Relaxed structures: CdSnMoO6

In CdSnMoO6, every Sn atom was replaced by Si or Hf. Each began in the structure of CdSnMoO6, and the atoms and the lattice relaxed within its symmetry.

CdSnMoO6 (P312), relaxed in r2SCAN (VASP):
{"group": "P312", "cell": {"a": 5.292, "c": 4.753}, "sites": [["Cd", "1e", "2/3", "1/3", 0], ["Mo", "1d", "1/3", "2/3", 0.5], ["O", "6l", 0.0434, 0.3521, 0.7251], ["Sn", "1b", 0, 0, 0.5]]}

CdSnMoO6 (P312), relaxed in LDA+U (VASP):
{"group": "P312", "cell": {"a": 5.262, "c": 4.635}, "sites": [["Cd", "1e", "2/3", "1/3", 0], ["Mo", "1d", "1/3", "2/3", 0.5], ["O", "6l", 0.0411, 0.3519, 0.7298], ["Sn", "1b", 0, 0, 0.5]]}

CdSnMoO6 (P312), relaxed in LAK (VASP):
{"group": "P312", "cell": {"a": 5.341, "c": 4.776}, "sites": [["Cd", "1e", "2/3", "1/3", 0], ["Mo", "1d", "1/3", "2/3", 0.5], ["O", "6l", 0.0444, 0.3514, 0.7241], ["Sn", "1b", 0, 0, 0.5]]}

CdSnMoO6 (P312), relaxed in vdW-DF-C09 (SIESTA):
{"group": "P312", "cell": {"a": 5.335, "c": 4.639}, "sites": [["Cd", "1e", "2/3", "1/3", 0], ["Mo", "1d", "1/3", "2/3", 0.5], ["O", "6l", 0.0451, 0.3556, 0.7341], ["Sn", "1b", 0, 0, 0.5]]}

CdSiMoO6 (P312), relaxed in PBE (ABINIT):
{"group": "P312", "cell": {"a": 4.97, "c": 4.884}, "sites": [["Cd", "1e", "2/3", "1/3", 0], ["Mo", "1d", "1/3", "2/3", 0.5], ["O", "6l", 0.0332, 0.3148, 0.7077], ["Si", "1b", 0, 0, 0.5]]}

CdSiMoO6 (P312), relaxed in LDA+U (VASP):
{"group": "P312", "cell": {"a": 4.913, "c": 4.701}, "sites": [["Cd", "1e", "2/3", "1/3", 0], ["Mo", "1d", "1/3", "2/3", 0.5], ["O", "6l", 0.0305, 0.3137, 0.7136], ["Si", "1b", 0, 0, 0.5]]}

CdSiMoO6 (P312), relaxed in LAK (VASP):
{"group": "P312", "cell": {"a": 4.97, "c": 4.845}, "sites": [["Cd", "1e", "2/3", "1/3", 0], ["Mo", "1d", "1/3", "2/3", 0.5], ["O", "6l", 0.0336, 0.3127, 0.7082], ["Si", "1b", 0, 0, 0.5]]}

CdSiMoO6 (P312), relaxed in vdW-DF-C09 (SIESTA):
{"group": "P312", "cell": {"a": 4.954, "c": 4.73}, "sites": [["Cd", "1e", "2/3", "1/3", 0], ["Mo", "1d", "1/3", "2/3", 0.5], ["O", "6l", 0.034, 0.3155, 0.7162], ["Si", "1b", 0, 0, 0.5]]}

CdHfMoO6 (P312), relaxed in PBE (ABINIT):
{"group": "P312", "cell": {"a": 5.32, "c": 4.829}, "sites": [["Cd", "1e", "2/3", "1/3", 0], ["Hf", "1b", 0, 0, 0.5], ["Mo", "1d", "1/3", "2/3", 0.5], ["O", "6l", 0.0414, 0.3541, 0.7211]]}

CdHfMoO6 (P312), relaxed in LDA+U (VASP):
{"group": "P312", "cell": {"a": 5.253, "c": 4.62}, "sites": [["Cd", "1e", "2/3", "1/3", 0], ["Hf", "1b", 0, 0, 0.5], ["Mo", "1d", "1/3", "2/3", 0.5], ["O", "6l", 0.0387, 0.3524, 0.7278]]}

CdHfMoO6 (P312), relaxed in LAK (VASP):
{"group": "P312", "cell": {"a": 5.335, "c": 4.773}, "sites": [["Cd", "1e", "2/3", "1/3", 0], ["Hf", "1b", 0, 0, 0.5], ["Mo", "1d", "1/3", "2/3", 0.5], ["O", "6l", 0.0424, 0.3528, 0.7228]]}

CdHfMoO6 (P312), relaxed in vdW-DF-C09 (SIESTA):
{"group": "P312", "cell": {"a": 5.297, "c": 4.652}, "sites": [["Cd", "1e", "2/3", "1/3", 0], ["Hf", "1b", 0, 0, 0.5], ["Mo", "1d", "1/3", "2/3", 0.5], ["O", "6l", 0.0415, 0.3534, 0.7297]]}
